Relaxed structures: MoPAs

Films of MoPAs were cut with (010) or (110) faces. Each has the bulk's composition, and bare surfaces. Indices refer to the conventional cell of the ordered crystal (Cmc21). The in-plane lattice was held at the bulk's, and all atoms relaxed.

The (110) surface of MoPAs (Cmc21), 12.4 Å film, relaxed in PBE (VASP):
24
Lattice="5.1757 0 0 0 5.9977 0 0 0 24.9518" pbc="T T F"
P 4.567 5.372 6.609
As 1.029 3.648 6.878
Mo 0.03 1.41 7.683
Mo 2.663 5.429 8.127
As 3.626 3.099 8.698
P 1.912 1.565 9.121
P 4.517 0.106 9.607
As 1.058 4.572 10.019
Mo 0.04 2.257 10.683
Mo 2.623 0.307 11.196
As 3.617 3.956 11.845
P 1.916 2.435 12.271
P 4.504 0.989 12.68
As 1.029 5.467 13.107
Mo 0.035 3.118 13.756
Mo 2.628 1.168 14.269
As 3.646 4.85 14.932
P 1.929 3.319 15.345
P 4.5 1.859 15.831
As 1.038 0.326 16.254
Mo 0.075 3.994 16.825
Mo 2.618 2.014 17.269
As 3.617 5.774 18.074
P 1.979 4.051 18.343
